Relaxed structures: AgCl

In AgCl, every Cl atom was replaced by F, Br or I. Each began in the structure of AgCl, and the atoms and the lattice relaxed within its symmetry.

AgBr (Fm-3m), held on the lattice of AgCl, relaxed in PBE (VASP):
{"group": "Fm-3m", "cell": {"a": 5.606}, "sites": [["Ag", "4a", 0, 0, 0], ["Br", "4b", 0, 0, 0.5]]}
